Crystal record: MoWRu4Ni4 (Amm2)

MoWRu4Ni4 was modelled from MoRu2Ni2 (I4mm; itself made from Ru by substitution) by replacing 50% of the Mo by W in an ordered pattern.

How was it computed?
Structure relaxed by r2SCAN in our DFT code. Relaxed separately: the hybrid HSE06 (our DFT code) and the machine-learned potential MACE-MPA-0.

Computing times, on virtual CPUs of a shared Intel Xeon server
Method | k-points | One run
r2SCAN (our DFT code) | 8×8×8 | 3.4 min on 2 CPUs
MS2 (VASP) | 8×8×8 | not given
HSE06 (our DFT code) | 8×8×8 | 6 min on 16 CPUs
MACE-MPA-0 | n/a | under 1 s on 1 CPU
One run is the wall time to compute the 10-atom cell from scratch, at fixed geometry with those k-points, plus any analysis of its bands, orbitals and charges, which differs between methods.

The properties listed below are for a state with no moment on Ni. HSE06 tends to make a metal's bands too wide and its moments too large, so a GGA is often nearer to measurement. The density of states is a broadened average over interpolated bands, and can be 20% or more from the value at the Fermi level itself.

Where are the atoms?
The crystal is orthorhombic (Amm2). Its primitive cell in fractional coordinates:
a, b, c = 3.731, 3.732, 9.368 Å; α, β, γ = 101.49°, 90°, 90°
Ni 0 0.9958 0.9915
Ni 0.5 0.4958 0.9916
Ni 0.5 0.3032 0.6063
Ni 0 0.803 0.6061
W 0.5 0.0975 0.195
Mo 0 0.5967 0.1934
Ru 0 0.3979 0.7958
Ru 0.5 0.8978 0.7955
Ru 0 0.2062 0.4125
Ru 0.5 0.7061 0.4123

What does the calculation predict?
Property | Method and value
Formation energy (eV/atom) | r2SCAN gives 0.177, HSE06 gives 0.286, MACE-MPA-0 gives 0.138
Volume per atom (Å³) | r2SCAN gives 12.78, HSE06 gives 12.63, MACE-MPA-0 gives 13.27
Bulk modulus (GPa) | r2SCAN gives 277, MACE-MPA-0 gives 257
Density of states within 0.4 eV of E_F (states/eV per atom) | r2SCAN gives 1.19, HSE06 gives 0.83
Shear modulus (GPa) | r2SCAN gives 109, MACE-MPA-0 gives 98

It has no band gap in r2SCAN, and the states at the Fermi level are mainly Ru d and Ni d. It has none in HSE06 either.

What is known of its stability?
At 0 K, PBEsol in our DFT code finds no imaginary vibration at the zone centre. In r2SCAN it is unstable against its elements.